Computed properties of Zn2MgSi2O7 (P-421m)

Zn2MgSi2O7 was modelled from Ca2MgSi2O7 (P-421m) by replacing Ca by Zn.

Method
We optimised the atoms and lattice with plane-wave PBEsol in VASP, keeping the symmetry. We then ran the hybrid HSE06 (VASP) on the result. For comparison we relaxed it with the machine-learned potential SevenNet-0.

Computing times, on virtual CPUs of a shared Intel Xeon server
Method | k-points | One run
PBEsol (VASP) | 3×3×4 | 4.3 min on 1 CPU
DD-r2SCANH (VASP) | 2×2×2 | 3.1 min on 12 CPUs
HSE06 (VASP) | 2×2×3 | 4.5 min on 16 CPUs
SevenNet-0 | n/a | under 1 s on 1 CPU
One run is the wall time to compute the 24-atom cell from scratch, at fixed geometry with those k-points, plus any analysis of its bands, orbitals and charges, which differs between methods. One run of DD-r2SCANH (VASP) leaves out the run for its permittivity. Semilocal runs correct the energies, forces and stresses of HSE06 (VASP) for a coarse k-mesh, and a single run's time leaves them out.

A machine-learned potential finds that this structure, once disturbed, distorts and gains at least 114 meV per atom. The HSE06 k-mesh is coarse, which can put its gap about 0.05 eV off.

Properties
Band gap (eV): PBEsol gives 2.23, HSE06 gives 4.09
Formation energy (eV/atom): PBEsol gives −2.208, SevenNet-0 gives −2.183
Volume per atom (Å³): PBEsol gives 11.90, SevenNet-0 gives 12.26
Harmonic-mean electron mass (m_e): PBEsol gives 0.365, HSE06 gives 0.396

In PBEsol the gap is indirect; the valence edge is mainly O p; the conduction edge is mainly Zn s and O s. The hybrid DD-r2SCANH in the program VASP disagrees on the band gap, giving 5.63 eV. The force field rigid-ion Morse disagrees on the volume per atom, giving 13.25 Å³. TM in the program VASP has no result, as its relaxation didn't settle in 14 steps.

Stability
At 0 K, PBEsol finds it unstable, with imaginary vibration at the zone centre (down to 183i cm⁻¹).

Structure
{"space_group": "P-421m (No. 113)", "abc_angstrom": [7.612, 7.612, 4.93], "angles": [90, 90, 90], "sites": [["O", "2c", 0, 0.5, 0.226], ["O", "4e", 0.658, 0.158, 0.2094], ["O", "8f", 0.0862, 0.1723, 0.2646], ["Mg", "2a", 0, 0, 0], ["Si", "4e", 0.1463, 0.3537, 0.1138], ["Zn", "4e", 0.2953, 0.2047, 0.5445]]}